Orthorhombic In2Al2N3Sb from first principles

In2Al2N3Sb was built from In2Al2N3P (Pmm2; itself made from InN by substitution) by replacing P by Sb.

r2SCAN: meta-GGA DFT (our DFT code), gave the structure
HSE06: hybrid DFT (our DFT code), relaxed for itself
PBEsol: plane-wave DFT (our DFT code), relaxed for itself

Computing times, on virtual CPUs of a shared AMD EPYC server
Method | k-points | One run
r2SCAN (our DFT code) | 11×11×4 | 2.3 min on 1 CPU
PBEsol (our DFT code) | 11×11×4 | 73 s on 1 CPU
TM (VASP) | 11×11×4 | not given
r2SCAN+rVV10+SOC (our DFT code) | 11×11×4 | 2.1 min on 2 CPUs
HSE06 (our DFT code) | 9×9×3 | 89 s on 4 CPUs
One run is the wall time to compute the 8-atom cell from scratch, at fixed geometry with those k-points, plus any analysis of its bands, orbitals and charges, which differs between methods.

An atom moved by 0.8 Å as the cell relaxed, so its bonds may not be those that it was built with. The cell's proportions changed by 45% as it relaxed. A machine-learned potential finds that this structure, once disturbed, distorts and gains at least 6 meV per atom. HSE06 tends to make a metal's bands too wide and its moments too large, so a GGA is often nearer to measurement. The density of states is a broadened average over interpolated bands, and can be 20% or more from the value at the Fermi level itself.

{"space_group": "Pmm2 (No. 25)", "abc_angstrom": [3.185, 3.321, 13.666], "angles": [90, 90, 90], "sites": [["N", "1c", 0.5, 0, 0.4728], ["N", "1b", 0, 0.5, 0.6202], ["N", "1c", 0.5, 0, 0.8245], ["Al", "1a", 0, 0, 0.8966], ["Al", "1a", 0, 0, 0.5437], ["Sb", "1b", 0, 0.5, 0.058], ["In", "1d", 0.5, 0.5, 0.3643], ["In", "1d", 0.5, 0.5, 0.7199]]}

At 0 K, r2SCAN finds no imaginary vibration at the zone centre, though PBEsol finds almost no stiffness against one strain.

Method | Formation energy (eV/atom) | Volume per atom (Å³) | Density of states at E_F (states/eV per atom) | Highest phonon at Γ (cm⁻¹)
r2SCAN | −0.457 | 18.07 | 0.16 | 719
HSE06 | −0.335 | 18.03 | 0.14 | 729
PBEsol | −0.360 | 17.45 | 0.21 | 703

It has no band gap in r2SCAN. It has none in HSE06 either.